BaPtSn2 (R-3m)

BaPtSn2 was modelled from BaPdSn2 (R-3m) by replacing Pd by Pt.

How was it computed?
We optimised the atoms and lattice with plane-wave r2SCAN in our DFT code, keeping the symmetry. For comparison we relaxed it with the hybrid HSE06 (our DFT code).

Computing times, on virtual CPUs of a shared AMD EPYC server
Method | k-points | One run
r2SCAN (our DFT code) | 10×10×10 | 76 s on 1 CPU
r2SCAN+SOC (our DFT code) | 10×10×10 | 84 s on 2 CPUs
HSE06 (our DFT code) | 8×8×8 | 51 s on 6 CPUs
One run is the wall time to compute the 4-atom cell from scratch, at fixed geometry with those k-points, plus any analysis of its bands, orbitals and charges, which differs between methods.

The plasma energy is the unscreened one, from the bands' slopes on the Fermi surface, which was sampled on a fine grid of its own, and not on the k-mesh. It is not the plasmon's energy, which is shifted by transitions between bands. Among metals that have been measured, Drude fits to optical data mostly come within 10% of such values for simple and noble metals. They are up to about 40% lower for transition metals and their compounds, and lower still for strongly correlated ones. The mean over directions is a root mean square, and can be far from the value in any one direction: here the values in the basal plane and along c differ by a factor of up to 1.6. Spin-orbit coupling can matter with Pt: in tests on metals with 5d elements, it lowered the plasma energy by 5% typically and 17% at most. The resistivity is only the part that phonons cause in a perfect, ordered crystal, by the Boltzmann equation with harmonic phonons and no thermal expansion. In tests, half of 74 compounds measured 1.1 to 2 times r2SCAN's value, or 1.2 to 2.1 times PBEsol's, in part from their defects. A quarter measured more, carbides often several times as much, and a few about a third less than was computed. Spin-orbit coupling is left out, and can matter with Pt: in tests with Ta, W, Re, Ir and Pt, leaving it out put the resistivity 4 to 36% low. The mean over directions is the inverse of the mean conductivity, and is near a polycrystal's value. HSE06 tends to make a metal's bands too wide and its moments too large, so a GGA is often nearer to measurement.

Where are the atoms?
Trigonal, R-3m (No. 166, hexagonal axes), with a = 4.540 Å, c = 19.137 Å
Pt 3b (0, 0, 1/2)
Sn 6c (0, 0, 0.2129)
Ba 3a (0, 0, 0)

What does the calculation predict?
Property | r2SCAN | HSE06
Formation energy (eV/atom) | −0.798 | −0.823
Volume per atom (Å³) | 28.47 | 28.41
Resistivity from phonons at 300 K (mean over directions), in μΩ cm | 22.9 | n/a
Drude plasma energy (mean over directions), in eV | 4.19 | n/a

It has no band gap in r2SCAN. It has none in HSE06 either. GAM in the program VASP disagrees on the formation energy, giving −0.502 eV/atom.

What is known of its stability?
At 0 K, r2SCAN finds no imaginary vibration in a supercell of 256 atoms.